Relaxed structures: GaAlSb2

Films of GaAlSb2 with (010) faces were cut to different thicknesses. Each has the bulk's composition, and bare surfaces. Indices refer to the conventional cell of the ordered crystal (Cm). On the cubic axes of the simpler crystal in which Al and Ga aren't told apart, (010) is of the type {110}. The in-plane lattice was held at the bulk's, and all atoms relaxed.

GaAlSb2 (Cm), relaxed in PBE (VASP):
{"group": "Cm", "cell": {"a": 14.595, "b": 4.403, "c": 7.619, "beta": 100.07}, "sites": [["Al", "2a", 0, 0, 0.0003], ["Al", "2a", 0.2498, 0, 0.7501], ["Ga", "2a", 0.2502, 0.5, 0.2506], ["Ga", "2a", 0.5, 0, 0.4992], ["Sb", "2a", 0.0622, 0, 0.6869], ["Sb", "2a", 0.0628, 0.5, 0.1876], ["Sb", "2a", 0.3123, 0.5, 0.9379], ["Sb", "2a", 0.3127, 0, 0.4374]]}

The (010) surface of GaAlSb2 (Cm), 4.4 Å film, relaxed in PBE (VASP):
16
Lattice="7.6186 0 0 -2.5514 14.3699 0 0 0 15.2017" pbc="T T F"
Sb 3.614 2.562 6.234
Sb 1.068 6.131 6.221
Sb -1.485 9.729 6.179
Sb 3.6 13.346 6.195
Ga 4.005 0.134 7.308
Al 1.461 3.722 7.345
Al -1.07 7.334 7.318
Ga 4 10.929 7.285
Al 0.206 0.149 7.884
Ga 5.276 3.744 7.917
Ga 2.73 7.319 7.894
Al 0.185 10.907 7.857
Sb -0.21 2.544 9.023
Sb 4.876 6.161 9.007
Sb 2.338 9.747 8.968
Sb -0.208 13.316 8.981

The (010) surface of GaAlSb2 (Cm), 6.6 Å film, relaxed in PBE (VASP):
24
Lattice="7.6186 0 0 -2.5514 14.3699 0 0 0 17.4033" pbc="T T F"
Sb 3.839 2.719 6.242
Sb 1.305 6.314 6.232
Sb -1.246 9.895 6.235
Sb 3.823 13.487 6.244
Ga 4.004 0.14 6.949
Al 1.466 3.743 6.966
Al -1.061 7.328 6.975
Ga 4.007 10.914 6.956
Sb -0.214 2.556 8.702
Ga 4.803 3.422 8.702
Sb 4.865 6.15 8.702
Ga 2.264 7.008 8.702
Sb 2.327 9.735 8.702
Al -0.272 10.577 8.702
Sb -0.215 13.318 8.702
Al 4.812 14.186 8.702
Al 1.466 3.743 10.437
Al -1.061 7.328 10.429
Ga 4.007 10.914 10.447
Ga 4.004 0.14 10.454
Sb 3.839 2.719 11.162
Sb 1.305 6.314 11.171
Sb -1.246 9.895 11.169
Sb 3.823 13.487 11.16

The (010) surface of GaAlSb2 (Cm), 8.8 Å film, relaxed in PBE (VASP):
32
Lattice="7.6186 0 0 -2.5514 14.3699 0 0 0 19.605" pbc="T T F"
Sb 3.843 2.724 6.215
Sb 1.308 6.319 6.213
Sb -1.255 9.892 6.189
Sb 3.817 13.482 6.193
Ga 4.063 0.181 7.037
Ga 4.058 10.953 7.047
Al 1.532 3.789 7.07
Al -1.002 7.375 7.077
Al 4.911 14.258 8.55
Ga 4.923 3.493 8.578
Ga 2.383 7.079 8.584
Al -0.171 10.656 8.553
Sb -0.14 2.596 8.778
Sb 4.94 6.196 8.79
Sb 2.392 9.783 8.774
Sb -0.149 13.367 8.76
Sb 3.668 2.598 10.831
Sb 1.127 6.182 10.845
Sb -1.415 9.781 10.827
Sb 3.664 13.381 10.815
Ga 3.647 10.678 11.027
Ga 1.108 14.264 11.021
Al 1.105 3.471 11.052
Al 6.187 7.073 11.055
Al 0.274 0.19 12.528
Al 0.256 10.974 12.535
Ga 5.334 3.768 12.558
Ga 2.787 7.366 12.568
Sb 0.02 2.707 13.416
Sb 5.092 6.297 13.412
Sb 2.567 9.909 13.39
Sb 0.032 13.504 13.392

The (010) surface of GaAlSb2 (Cm), 11.0 Å film, relaxed in PBE (VASP):
40
Lattice="7.6186 0 0 -2.5514 14.3699 0 0 0 21.8067" pbc="T T F"
Sb 3.881 2.749 6.244
Sb 1.35 6.351 6.234
Sb -1.21 9.93 6.226
Sb 3.858 13.513 6.236
Ga 4.085 0.199 7.021
Al 1.552 3.808 7.036
Al -0.976 7.394 7.042
Ga 4.085 10.972 7.029
Ga 4.934 3.498 8.63
Ga 2.4 7.09 8.628
Al -0.151 10.67 8.614
Al 4.926 14.266 8.617
Sb -0.133 2.604 8.707
Sb 4.95 6.199 8.711
Sb 2.407 9.788 8.719
Sb -0.138 13.377 8.715
Sb 3.721 2.634 10.903
Al 1.159 3.517 10.903
Sb 1.184 6.225 10.903
Al 6.241 7.112 10.903
Sb -1.359 9.821 10.903
Ga 3.703 10.709 10.903
Sb 3.715 13.415 10.903
Ga 1.161 14.299 10.903
Sb -0.133 2.604 13.099
Sb 4.95 6.199 13.096
Sb 2.407 9.788 13.087
Sb -0.138 13.377 13.092
Ga 4.934 3.498 13.177
Ga 2.4 7.09 13.178
Al -0.151 10.67 13.193
Al 4.926 14.266 13.19
Ga 4.085 0.199 14.786
Al 1.552 3.808 14.77
Al -0.976 7.394 14.764
Ga 4.085 10.972 14.778
Sb 3.881 2.749 15.563
Sb 1.35 6.351 15.573
Sb -1.21 9.93 15.58
Sb 3.858 13.513 15.571
